Relaxed structures: RuAl2

In RuAl2, one Al atom in 16 was replaced by Li, Co or Sb. All runs used one cell of 24 atoms, in which the atoms and the lattice relaxed.

RuAl2 (Fddd), relaxed in vdW-DF3-opt2 (Quantum ESPRESSO):
{"group": "Fddd", "origin": 2, "cell": {"a": 4.73, "b": 8.039, "c": 8.822}, "sites": [["Al", "16f", 0.125, 0.2961, 0.125], ["Ru", "8b", 0.125, 0.125, 0.625]]}

Li substituting for Al in RuAl2 (Fddd), 1 in 16, relaxed in r2SCAN (our DFT code):
24
Lattice="-4.6774 -3.9724 4.4481 -4.6468 -3.9724 -4.415 4.6774 -3.9724 -4.4481" pbc="T T T"
Al -1.081 -8.524 -6.625
Al -4.604 -10.569 -4.357
Al -2.3 -9.307 -4.428
Ru -0.012 -7.935 -4.393
Al -2.32 -6.578 -4.419
Al -4.64 -5.338 -4.396
Al -0.001 -5.335 -4.427
Ru 2.356 -3.985 -4.434
Ru -5.873 -9.905 -2.204
Al -3.489 -8.623 -2.203
Al -5.826 -7.299 -2.214
Al -1.152 -7.299 -2.193
Ru -3.489 -6.015 -2.203
Ru 1.173 -5.952 -2.22
Al -1.219 -4.551 -2.229
Li -3.489 -3.366 -2.203
Al 1.173 -3.372 -2.22
Al -2.374 -2.624 -0.05
Ru -6.965 -7.935 -0.014
Al -4.658 -6.578 0.012
Al -2.338 -5.338 -0.01
Ru -0.01 -3.985 -0.006
Ru -5.782 -5.933 2.246
Al -3.504 -4.605 2.228

Li substituting for Al in RuAl2 (Fddd), 1 in 16, relaxed in PBEsol (our DFT code):
24
Lattice="-4.6743 -3.9658 4.4406 -4.6437 -3.9658 -4.4076 4.6743 -3.9658 -4.4406" pbc="T T T"
Al -1.073 -8.504 -6.616
Al -2.297 -9.292 -4.422
Ru -0.011 -7.923 -4.384
Al -2.318 -6.57 -4.411
Al -4.636 -5.328 -4.389
Al -0.002 -5.326 -4.418
Ru 2.353 -3.979 -4.426
Al -4.6 -10.552 -4.343
Ru -5.87 -9.887 -2.199
Al -3.487 -8.618 -2.2
Al -5.821 -7.285 -2.214
Al -1.152 -7.285 -2.186
Ru -3.487 -6.006 -2.2
Ru 1.172 -5.944 -2.216
Al -1.226 -4.538 -2.224
Li -3.487 -3.357 -2.2
Al 1.172 -3.367 -2.216
Al -2.373 -2.621 -0.056
Ru -6.962 -7.923 -0.015
Al -4.655 -6.57 0.011
Al -2.337 -5.328 -0.01
Ru -0.008 -3.979 -0.007
Ru -5.777 -5.921 2.24
Al -3.502 -4.597 2.224

Li substituting for Al in RuAl2 (Fddd), 1 in 16, relaxed in vdW-DF3-opt2 (Quantum ESPRESSO):
24
Lattice="-4.7001 -3.9978 4.47 -4.6693 -3.9978 -4.4367 4.7001 -3.9978 -4.47" pbc="T T T"
Al -1.077 -8.571 -6.659
Al -2.31 -9.369 -4.451
Ru 2.366 -4.01 -4.455
Al -4.625 -10.637 -4.372
Ru -0.012 -7.986 -4.413
Al -2.332 -6.623 -4.44
Al -4.662 -5.37 -4.417
Al -0.002 -5.371 -4.447
Ru -5.902 -9.967 -2.214
Al -3.506 -8.688 -2.214
Al -5.854 -7.343 -2.229
Al -1.158 -7.343 -2.2
Ru -3.506 -6.054 -2.214
Ru 1.179 -5.992 -2.231
Al -1.234 -4.573 -2.239
Li -3.506 -3.387 -2.214
Al 1.179 -3.396 -2.231
Al -2.387 -2.641 -0.057
Ru -7 -7.986 -0.015
Al -4.68 -6.623 0.012
Al -2.35 -5.37 -0.011
Ru -0.009 -4.01 -0.007
Al -3.521 -4.635 2.239
Ru -5.81 -5.97 2.256

Co substituting for Al in RuAl2 (Fddd), 1 in 16, spin-polarized, relaxed in r2SCAN (our DFT code):
24
Lattice="-4.7089 -3.9739 4.4179 -4.6804 -3.9739 -4.3873 4.7089 -3.9739 -4.4179" pbc="T T T"
Al -1.116 -8.535 -6.609
Al -2.319 -9.297 -4.413
Ru -4.677 -7.949 -4.383
Ru -0.003 -7.943 -4.384
Al -2.336 -6.593 -4.386
Al 0 -5.323 -4.385
Al -4.639 -10.582 -4.318
Ru -5.892 -9.918 -2.166
Al -3.514 -8.657 -2.19
Al -5.87 -7.303 -2.209
Al -1.158 -7.303 -2.17
Ru -3.514 -5.953 -2.19
Ru 1.181 -5.954 -2.205
Al -1.203 -4.561 -2.189
Co -3.514 -3.387 -2.19
Al 1.181 -3.351 -2.205
Al -2.389 -2.634 -0.062
Ru -7.024 -7.943 0.004
Ru -2.351 -7.949 0.003
Al -4.692 -6.593 0.006
Al -2.338 -5.34 0.018
Al -0.01 -1.366 -0.01
Ru -5.845 -5.944 2.204
Al -3.528 -4.604 2.213

Co substituting for Al in RuAl2 (Fddd), 1 in 16, spin-polarized, relaxed in PBEsol (our DFT code) (doubtful):
24
Lattice="-4.6987 -3.9641 4.4149 -4.6592 -3.9641 -4.3725 4.6987 -3.9641 -4.4149" pbc="T T T"
Al -1.063 -8.497 -6.6
Ru -1.177 -5.933 -6.549
Al -2.302 -9.285 -4.406
Ru 0 -7.934 -4.374
Al -2.33 -6.584 -4.367
Al 0.002 -5.321 -4.371
Ru 2.361 -3.973 -4.407
Al -4.596 -10.56 -4.258
Al -3.499 -8.639 -2.181
Al -5.86 -7.281 -2.211
Al -1.139 -7.281 -2.151
Ru -3.499 -5.936 -2.181
Ru 1.18 -5.944 -2.202
Al -1.236 -4.533 -2.177
Al 1.18 -3.361 -2.202
Co -3.499 -3.285 -2.181
Al -2.402 -2.632 -0.104
Ru -6.999 -7.934 0.013
Al -4.668 -6.584 0.005
Al -2.326 -5.336 0.025
Ru -0.002 -3.973 0.002
Al -0.014 -1.372 -0.014
Ru -5.821 -5.933 2.187
Al -3.519 -4.601 2.213

Sb substituting for Al in RuAl2 (Fddd), 1 in 16, spin-polarized, relaxed in r2SCAN (our DFT code):
24
Lattice="-4.7332 -4.0341 4.4385 -4.7343 -4.0341 -4.4396 4.7332 -4.0341 -4.4385" pbc="T T T"
Al -1.25 -8.763 -6.669
Ru -2.343 -4.07 -4.461
Al -2.365 -9.433 -4.443
Al -2.367 -6.692 -4.444
Al -0.003 -5.399 -4.436
Ru -5.937 -10.084 -2.237
Al -3.551 -8.619 -2.22
Al -5.914 -7.455 -2.198
Al -1.187 -7.455 -2.242
Ru -3.551 -6.058 -2.22
Ru 1.183 -6.041 -2.219
Al -1.118 -4.729 -2.209
Sb -3.551 -3.355 -2.22
Al 1.183 -3.376 -2.219
Ru -1.164 -2.016 -2.203
Al -0.044 -6.661 -0.079
Ru -2.361 -8.066 0.001
Al -4.734 -6.692 0.004
Al -2.375 -5.419 0.017
Ru -4.758 -4.07 0.022
Ru -0.006 -4.032 -0.001
Al 0.008 -1.385 -0.018
Al -2.322 -2.627 0.079
Al -3.55 -4.662 2.219

Sb substituting for Al in RuAl2 (Fddd), 1 in 16, spin-polarized, relaxed in PBEsol (our DFT code) (doubtful):
24
Lattice="-4.7359 -4.0286 4.428 -4.7312 -4.0286 -4.4229 4.7359 -4.0286 -4.428" pbc="T T T"
Al -1.244 -8.747 -6.646
Al -2.362 -9.429 -4.425
Al -2.364 -6.684 -4.424
Al 0 -5.4 -4.424
Ru -2.339 -4.067 -4.449
Ru -5.947 -10.071 -2.223
Al -3.549 -8.606 -2.211
Al -5.916 -7.448 -2.193
Al -1.182 -7.448 -2.229
Ru -3.549 -6.047 -2.211
Ru 1.185 -6.035 -2.213
Al -1.118 -4.718 -2.204
Sb -3.549 -3.352 -2.211
Al 1.185 -3.374 -2.213
Ru -1.151 -2.014 -2.199
Al -0.048 -6.644 -0.072
Ru -2.364 -8.053 0.004
Al -4.734 -6.684 0.002
Al -2.375 -5.408 0.015
Ru -4.759 -4.067 0.027
Ru -0.003 -4.024 -0.003
Al 0.008 -1.379 -0.014
Al -2.319 -2.616 0.073
Al -3.551 -4.659 2.215
